Crystal record: Pt3NiAl2 (Pmma)

The starting structure is that of Pt2Ga (Pmma), with the Pt on one of its sites replaced by Ni, and Ga replaced by Al.

Method
VASP relaxed the atoms and the lattice in PBE, with PBE PAW potentials (Al, Ni_pv, Pt), a 520 eV cutoff, Gaussian smearing of 0.1 eV and 2×7×5 k-points along the computed cell's own vectors. The spins are collinear and spin–orbit coupling is left out, so no moment has an orbital part. An atom's moment is the part within a sphere round it, so the atoms' moments needn't add up to the cell's.

Computing times, on virtual CPUs of a shared Intel Xeon server
Method | k-points | Work | Runs | Total CPU time
PBE (VASP) | 2×7×5 | 1 cell of 24 atoms, relaxed | 4 | 3.5 h
A total includes any relaxation, mostly from another method's geometry, and further runs for band edges, spin states, other properties or references, whose cells and meshes can differ.

The PBE formation energy is against the pure elements, each relaxed by the same method, and has no fitted corrections. In a test on known compounds, such values lay typically 0.05 eV per atom from measured enthalpies, and over 0.18 in one case of ten. It doesn't show whether the crystal is stable against other compounds.

Structure
The crystal is orthorhombic, Pmma (No. 51), with a = 16.399 Å, b = 3.815 Å, c = 5.446 Å. These and the sites are of the conventional cell, and the computed one has 24 atoms.

Element | Site | Position | Spin moment in PBE (μB)
Al | 2b | 0, 1/2, 0 | 0.00
Al | 2e | 3/4, 0, 0.2096 | 0.00
Al | 4i | 0.0885, 0, 0.3041 | 0.00
Ni | 4i | 0.5708, 0, 0.2095 | 0.00
Pt | 2d | 0, 1/2, 1/2 | 0.00
Pt | 2e | 1/4, 0, 0.2657 | 0.00
Pt | 4j | 0.1524, 1/2, 0.0433 | 0.00
Pt | 4j | 0.1657, 1/2, 0.5545 | 0.00

Results
Net spin moment of the 24-atom cell: PBE gives 0.00 μB
Formation energy: PBE gives −0.767 eV/atom
Volume: PBE gives 14.20 Å³ per atom

In PBE the state given has no atom with a moment of 0.1 μB or more, and no gap or one of under 0.1 eV. Its spins started with sizes of 1.5 μB on Ni. The crystal was first relaxed from a start with parallel spins, and two other patterns of signs were then tried at that geometry. Both ended with much the same moments as the first. An order that wasn't tried may lie lower. The relaxation kept the symmetry of the atoms and their starting spins. Any distortions of under 0.02 Å were then averaged out.